Relaxed structures: Ti2MoRu

One point defect at a time was put into Ti2MoRu: Mo vacancy; C interstitial. The perfect cell has 32 atoms. Its lattice was held, and the atoms relaxed.

Ti2MoRu (P4/mmm), relaxed in r2SCAN+D3(BJ)-ATM+SOC:
{"group": "P4/mmm", "cell": {"a": 3.083, "c": 6.28}, "sites": [["Mo", "1c", 0.5, 0.5, 0], ["Ru", "1d", 0.5, 0.5, 0.5], ["Ti", "2g", 0, 0, 0.257]]}

A neutral Mo vacancy in Ti2MoRu (P4/mmm), 32-atom cell, relaxed in r2SCAN:
{"group": "I4/mmm", "cell": {"a": 8.739, "c": 12.602}, "sites": [["Mo", "2b", 0, 0, 0.5], ["Mo", "4c", 0, 0.5, 0], ["Mo", "8h", 0.2491, 0.2491, 0.5], ["Ru", "4d", 0, 0.5, 0.25], ["Ru", "4e", 0, 0, 0.2511], ["Ru", "8f", 0.25, 0.25, 0.25], ["Ti", "16n", 0, 0.2464, 0.1285], ["Ti", "16n", 0, 0.2516, 0.3725]]}

A neutral Mo vacancy in Ti2MoRu (P4/mmm), 32-atom cell, relaxed in PBEsol:
{"group": "I4/mmm", "cell": {"a": 8.682, "c": 12.482}, "sites": [["Mo", "2b", 0, 0, 0.5], ["Mo", "4c", 0, 0.5, 0], ["Mo", "8h", 0.2487, 0.2487, 0.5], ["Ru", "4d", 0, 0.5, 0.25], ["Ru", "4e", 0, 0, 0.2513], ["Ru", "8f", 0.25, 0.25, 0.25], ["Ti", "16n", 0, 0.2459, 0.1276], ["Ti", "16n", 0, 0.2516, 0.3726]]}

A neutral Mo vacancy in Ti2MoRu (P4/mmm), 32-atom cell, relaxed in r2SCAN+D3(BJ)-ATM+SOC:
{"group": "I4/mmm", "cell": {"a": 8.719, "c": 12.56}, "sites": [["Mo", "2b", 0, 0, 0.5], ["Mo", "4c", 0, 0.5, 0], ["Mo", "8h", 0.2494, 0.2494, 0.5], ["Ru", "4d", 0, 0.5, 0.25], ["Ru", "4e", 0, 0, 0.2512], ["Ru", "8f", 0.25, 0.25, 0.25], ["Ti", "16n", 0, 0.2463, 0.1286], ["Ti", "16n", 0, 0.2515, 0.3726]]}

A neutral C interstitial in Ti2MoRu (P4/mmm), 32-atom cell, relaxed in r2SCAN:
{"group": "I4/mmm", "cell": {"a": 8.739, "c": 12.602}, "sites": [["C", "2a", 0, 0, 0], ["Mo", "8i", 0, 0.2404, 0], ["Mo", "8j", 0, 0.2562, 0.5], ["Ru", "16n", 0, 0.2536, 0.2531], ["Ti", "4e", 0, 0, 0.1581], ["Ti", "4e", 0, 0, 0.3812], ["Ti", "8g", 0, 0.5, 0.1282], ["Ti", "16m", 0.2495, 0.2495, 0.3722]]}

A neutral C interstitial in Ti2MoRu (P4/mmm), 32-atom cell, relaxed in PBEsol:
{"group": "I4/mmm", "cell": {"a": 8.682, "c": 12.482}, "sites": [["C", "2a", 0, 0, 0], ["Mo", "8i", 0, 0.2411, 0], ["Mo", "8j", 0, 0.2556, 0.5], ["Ru", "16n", 0, 0.2541, 0.2533], ["Ti", "4e", 0, 0, 0.1581], ["Ti", "4e", 0, 0, 0.3809], ["Ti", "8g", 0, 0.5, 0.1276], ["Ti", "16m", 0.2499, 0.2499, 0.3725]]}

A neutral C interstitial in Ti2MoRu (P4/mmm), 32-atom cell, relaxed in r2SCAN+D3(BJ)-ATM+SOC:
{"group": "I4/mmm", "cell": {"a": 8.719, "c": 12.56}, "sites": [["C", "2a", 0, 0, 0], ["Mo", "8i", 0, 0.2406, 0], ["Mo", "8j", 0, 0.2561, 0.5], ["Ru", "16n", 0, 0.2537, 0.2531], ["Ti", "4e", 0, 0, 0.1582], ["Ti", "4e", 0, 0, 0.3811], ["Ti", "8g", 0, 0.5, 0.1281], ["Ti", "16m", 0.2496, 0.2496, 0.3722]]}
